Relaxed structures: CsAu3O2

The amount of Ba in CsAu3O2 was varied, by putting it in place of one Cs atom in cells of 36 and 24 atoms. In each cell the atoms and the lattice relaxed.

CsAu3O2 (P-3m1), relaxed in PBEsol (Quantum ESPRESSO):
{"group": "P-3m1", "cell": {"a": 5.906, "c": 5.025}, "sites": [["Au", "3e", 0, 0.5, 0], ["Cs", "1b", 0, 0, 0.5], ["O", "2d", "1/3", "2/3", 0.7793]]}

Ba substituting for Cs in CsAu3O2 (P-3m1), 16.7% Ba, relaxed in PBEsol (Quantum ESPRESSO):
36
Lattice="0.0004 -0.0265 -9.8689 8.6731 5.1587 0.0136 8.6712 -5.1554 -0.0143" pbc="T T T"
Au 4.344 -2.578 -9.818
Au 13.002 -2.577 -9.815
Au 2.919 0.003 -9.781
Au 8.674 0.039 -9.807
Au 14.427 0.004 -9.784
Au 7.222 -2.6 -9.69
Au 10.124 -2.599 -9.688
O 8.674 1.81 -8.761
O 2.946 1.665 -8.606
O 14.401 1.667 -8.61
Cs 5.875 0.04 -7.419
Cs 11.474 0.047 -7.42
Ba 8.671 4.044 -7.254
O 6.161 3.411 -6.201
O 11.187 3.408 -6.196
O 8.669 -1.495 -6.117
Au 7.176 -2.485 -5.155
Au 10.166 -2.483 -5.16
Au 2.739 0.011 -5.189
Au 14.607 0.014 -5.188
Au 4.531 2.567 -5.2
Au 12.817 2.566 -5.193
Au 8.671 -0.002 -4.701
Au 7.278 2.514 -4.605
Au 10.067 2.513 -4.605
O 2.999 1.74 -4.142
O 14.348 1.739 -4.134
O 8.673 1.559 -3.357
Cs 8.674 -4.802 -2.487
Cs 5.576 -0.186 -2.533
Cs 11.769 -0.191 -2.535
O 2.97 -1.607 -1.144
O 14.373 -1.608 -1.144
O 8.673 -1.686 -0.945
Au 7.211 2.665 -0.09
Au 10.136 2.667 -0.09
